Relaxed structures: PtNiAl3

In PtNiAl3, a fraction x of the Ni atoms was replaced by Ti. Every composition used one cell of 15 atoms with 3 of these sites, and the atoms and the lattice relaxed.

Pt3TiNi2Al9 (R3), relaxed in PBEsol (VASP):
{"group": "R3", "cell": {"a": 7.301, "c": 15.22}, "sites": [["Al", "3a", 0, 0, 0.1306], ["Al", "3a", 0, 0, 0.4501], ["Al", "3a", 0, 0, 0.7846], ["Al", "9b", 0.0094, 0.6671, 0.2119], ["Al", "9b", 0.0216, 0.335, 0.3334], ["Ni", "3a", 0, 0, 0.2845], ["Ni", "3a", 0, 0, 0.6129], ["Pt", "9b", 0.0026, 0.6822, 0.0471], ["Ti", "3a", 0, 0, 0.9602]]}

Pt3TiNi2Al9 (R3), relaxed in LDA (SIESTA):
{"group": "R3", "cell": {"a": 7.254, "c": 15.146}, "sites": [["Al", "3a", 0, 0, 0.1312], ["Al", "3a", 0, 0, 0.4504], ["Al", "3a", 0, 0, 0.785], ["Al", "9b", 0.0094, 0.6671, 0.212], ["Al", "9b", 0.0223, 0.3351, 0.3327], ["Ni", "3a", 0, 0, 0.2848], ["Ni", "3a", 0, 0, 0.613], ["Pt", "9b", 0.0028, 0.6827, 0.0471], ["Ti", "3a", 0, 0, 0.9603]]}

Pt3Ti2NiAl9 (R3), relaxed in PBEsol (VASP):
{"group": "R3", "cell": {"a": 7.387, "c": 15.563}, "sites": [["Al", "3a", 0, 0, 0.1236], ["Al", "3a", 0, 0, 0.4586], ["Al", "3a", 0, 0, 0.7833], ["Al", "9b", 0.003, 0.6788, 0.5414], ["Al", "9b", 0.0037, 0.3121, 0.6731], ["Ni", "3a", 0, 0, 0.6143], ["Pt", "9b", 0.0167, 0.6791, 0.044], ["Ti", "3a", 0, 0, 0.2914], ["Ti", "3a", 0, 0, 0.953]]}

Pt3Ti2NiAl9 (R3), relaxed in LDA (SIESTA):
{"group": "R3", "cell": {"a": 7.344, "c": 15.491}, "sites": [["Al", "3a", 0, 0, 0.117], ["Al", "3a", 0, 0, 0.4575], ["Al", "3a", 0, 0, 0.7923], ["Al", "9b", 0.0031, 0.679, 0.8747], ["Al", "9b", 0.0039, 0.3113, 0.0061], ["Ni", "3a", 0, 0, 0.9479], ["Pt", "9b", 0.0176, 0.6798, 0.3771], ["Ti", "3a", 0, 0, 0.2865], ["Ti", "3a", 0, 0, 0.6249]]}

PtTiAl3 (P3m1), relaxed in r2SCAN (VASP):
{"group": "P3m1", "cell": {"a": 4.251, "c": 5.491}, "sites": [["Al", "1a", 0, 0, 0.068], ["Al", "1b", "1/3", "2/3", 0.5964], ["Al", "1c", "2/3", "1/3", 0.358], ["Pt", "1b", "1/3", "2/3", 0.1302], ["Ti", "1c", "2/3", "1/3", 0.8474]]}

PtTiAl3 (P3m1), relaxed in PBEsol (VASP):
{"group": "P3m1", "cell": {"a": 4.247, "c": 5.446}, "sites": [["Al", "1a", 0, 0, 0.0653], ["Al", "1b", "1/3", "2/3", 0.5997], ["Al", "1c", "2/3", "1/3", 0.3588], ["Pt", "1b", "1/3", "2/3", 0.1266], ["Ti", "1c", "2/3", "1/3", 0.8496]]}

PtTiAl3 (P3m1), relaxed in LDA (SIESTA):
{"group": "P3m1", "cell": {"a": 4.224, "c": 5.414}, "sites": [["Al", "1a", 0, 0, 0.9343], ["Al", "1b", "1/3", "2/3", 0.4002], ["Al", "1c", "2/3", "1/3", 0.6397], ["Pt", "1b", "1/3", "2/3", 0.876], ["Ti", "1c", "2/3", "1/3", 0.1498]]}
